Relaxed structures: YHfSb

In YHfSb, every Hf atom was replaced by Ti, Zr or Ta. Each began in the structure of YHfSb, and the atoms and the lattice relaxed within its symmetry.

YHfSb (P4/nmm), relaxed in vdW-DF3-opt1 (Quantum ESPRESSO):
{"group": "P4/nmm", "origin": 2, "cell": {"a": 4.242, "c": 8.127}, "sites": [["Hf", "2a", 0.25, 0.75, 0], ["Sb", "2c", 0.25, 0.25, 0.2642], ["Y", "2c", 0.25, 0.25, 0.6489]]}

YHfSb (P4/nmm), relaxed in optB88-vdW (VASP):
{"group": "P4/nmm", "origin": 2, "cell": {"a": 4.281, "c": 8.184}, "sites": [["Hf", "2a", 0.25, 0.75, 0], ["Sb", "2c", 0.25, 0.25, 0.2652], ["Y", "2c", 0.25, 0.25, 0.65]]}

YHfSb (P4/nmm), relaxed in r2SCAN+SOC (our DFT code):
{"group": "P4/nmm", "origin": 2, "cell": {"a": 4.286, "c": 8.168}, "sites": [["Hf", "2a", 0.25, 0.75, 0], ["Sb", "2c", 0.25, 0.25, 0.2621], ["Y", "2c", 0.25, 0.25, 0.6499]]}

YHfSb (P4/nmm), relaxed in HSE06 (our DFT code):
{"group": "P4/nmm", "origin": 2, "cell": {"a": 4.292, "c": 8.134}, "sites": [["Hf", "2a", 0.25, 0.75, 0], ["Sb", "2c", 0.25, 0.25, 0.2629], ["Y", "2c", 0.25, 0.25, 0.6506]]}

YTiSb (P4/nmm), relaxed in PBEsol (our DFT code):
{"group": "P4/nmm", "origin": 2, "cell": {"a": 4.142, "c": 7.869}, "sites": [["Sb", "2c", 0.25, 0.25, 0.2475], ["Ti", "2a", 0.25, 0.75, 0], ["Y", "2c", 0.25, 0.25, 0.6495]]}

YTiSb (P4/nmm), relaxed in optB88-vdW (VASP):
{"group": "P4/nmm", "origin": 2, "cell": {"a": 4.19, "c": 7.939}, "sites": [["Sb", "2c", 0.25, 0.25, 0.2493], ["Ti", "2a", 0.25, 0.75, 0], ["Y", "2c", 0.25, 0.25, 0.6504]]}

YTiSb (P4/nmm), relaxed in r2SCAN+SOC (our DFT code):
{"group": "P4/nmm", "origin": 2, "cell": {"a": 4.194, "c": 7.945}, "sites": [["Sb", "2c", 0.25, 0.25, 0.2476], ["Ti", "2a", 0.25, 0.75, 0], ["Y", "2c", 0.25, 0.25, 0.6509]]}

YTiSb (P4/nmm), relaxed in HSE06 (our DFT code):
{"group": "P4/nmm", "origin": 2, "cell": {"a": 4.185, "c": 7.895}, "sites": [["Sb", "2c", 0.25, 0.25, 0.2478], ["Ti", "2a", 0.25, 0.75, 0], ["Y", "2c", 0.25, 0.25, 0.6527]]}

YZrSb (P4/nmm), relaxed in PBEsol (our DFT code):
{"group": "P4/nmm", "origin": 2, "cell": {"a": 4.252, "c": 8.158}, "sites": [["Sb", "2c", 0.25, 0.25, 0.2624], ["Y", "2c", 0.25, 0.25, 0.6462], ["Zr", "2a", 0.25, 0.75, 0]]}

YZrSb (P4/nmm), relaxed in optB88-vdW (VASP):
{"group": "P4/nmm", "origin": 2, "cell": {"a": 4.301, "c": 8.239}, "sites": [["Sb", "2c", 0.25, 0.25, 0.265], ["Y", "2c", 0.25, 0.25, 0.6475], ["Zr", "2a", 0.25, 0.75, 0]]}

YZrSb (P4/nmm), relaxed in r2SCAN+SOC (our DFT code):
{"group": "P4/nmm", "origin": 2, "cell": {"a": 4.311, "c": 8.238}, "sites": [["Sb", "2c", 0.25, 0.25, 0.2629], ["Y", "2c", 0.25, 0.25, 0.6475], ["Zr", "2a", 0.25, 0.75, 0]]}

YZrSb (P4/nmm), relaxed in HSE06 (our DFT code):
{"group": "P4/nmm", "origin": 2, "cell": {"a": 4.308, "c": 8.173}, "sites": [["Sb", "2c", 0.25, 0.25, 0.2623], ["Y", "2c", 0.25, 0.25, 0.6492], ["Zr", "2a", 0.25, 0.75, 0]]}

YTaSb (P4/nmm), relaxed in PBEsol (our DFT code):
{"group": "P4/nmm", "origin": 2, "cell": {"a": 4.093, "c": 8.055}, "sites": [["Sb", "2c", 0.25, 0.25, 0.2527], ["Ta", "2a", 0.25, 0.75, 0], ["Y", "2c", 0.25, 0.25, 0.6419]]}

YTaSb (P4/nmm), relaxed in vdW-DF3-opt1 (Quantum ESPRESSO):
{"group": "P4/nmm", "origin": 2, "cell": {"a": 4.101, "c": 8.087}, "sites": [["Sb", "2c", 0.25, 0.25, 0.2538], ["Ta", "2a", 0.25, 0.75, 0], ["Y", "2c", 0.25, 0.25, 0.6415]]}

YTaSb (P4/nmm), relaxed in optB88-vdW (VASP):
{"group": "P4/nmm", "origin": 2, "cell": {"a": 4.135, "c": 8.154}, "sites": [["Sb", "2c", 0.25, 0.25, 0.2542], ["Ta", "2a", 0.25, 0.75, 0], ["Y", "2c", 0.25, 0.25, 0.6414]]}

YTaSb (P4/nmm), relaxed in r2SCAN+SOC (our DFT code):
{"group": "P4/nmm", "origin": 2, "cell": {"a": 4.133, "c": 8.139}, "sites": [["Sb", "2c", 0.25, 0.25, 0.2506], ["Ta", "2a", 0.25, 0.75, 0], ["Y", "2c", 0.25, 0.25, 0.6418]]}

YTaSb (P4/nmm), relaxed in HSE06 (our DFT code):
{"group": "P4/nmm", "origin": 2, "cell": {"a": 4.113, "c": 8.146}, "sites": [["Sb", "2c", 0.25, 0.25, 0.2499], ["Ta", "2a", 0.25, 0.75, 0], ["Y", "2c", 0.25, 0.25, 0.6399]]}

YTaSb (P4/nmm), held on the lattice of YHfSb, relaxed in r2SCAN (our DFT code):
{"group": "P4/nmm", "origin": 2, "cell": {"a": 4.286, "c": 8.175}, "sites": [["Sb", "2c", 0.25, 0.25, 0.2479], ["Ta", "2a", 0.25, 0.75, 0], ["Y", "2c", 0.25, 0.25, 0.648]]}

YTaSb (P4/nmm), held on the lattice of YHfSb, relaxed in PBEsol (our DFT code):
{"group": "P4/nmm", "origin": 2, "cell": {"a": 4.235, "c": 8.099}, "sites": [["Sb", "2c", 0.25, 0.25, 0.2497], ["Ta", "2a", 0.25, 0.75, 0], ["Y", "2c", 0.25, 0.25, 0.648]]}

YTaSb (P4/nmm), held on the lattice of YHfSb, relaxed in optB88-vdW (VASP):
{"group": "P4/nmm", "origin": 2, "cell": {"a": 4.281, "c": 8.183}, "sites": [["Sb", "2c", 0.25, 0.25, 0.2522], ["Ta", "2a", 0.25, 0.75, 0], ["Y", "2c", 0.25, 0.25, 0.6477]]}

YTaSb (P4/nmm), held on the lattice of YHfSb, relaxed in r2SCAN+SOC (our DFT code):
{"group": "P4/nmm", "origin": 2, "cell": {"a": 4.286, "c": 8.168}, "sites": [["Sb", "2c", 0.25, 0.25, 0.2479], ["Ta", "2a", 0.25, 0.75, 0], ["Y", "2c", 0.25, 0.25, 0.6484]]}

YTaSb (P4/nmm), held on the lattice of YHfSb, relaxed in HSE06 (our DFT code):
{"group": "P4/nmm", "origin": 2, "cell": {"a": 4.291, "c": 8.134}, "sites": [["Sb", "2c", 0.25, 0.25, 0.247], ["Ta", "2a", 0.25, 0.75, 0], ["Y", "2c", 0.25, 0.25, 0.6486]]}
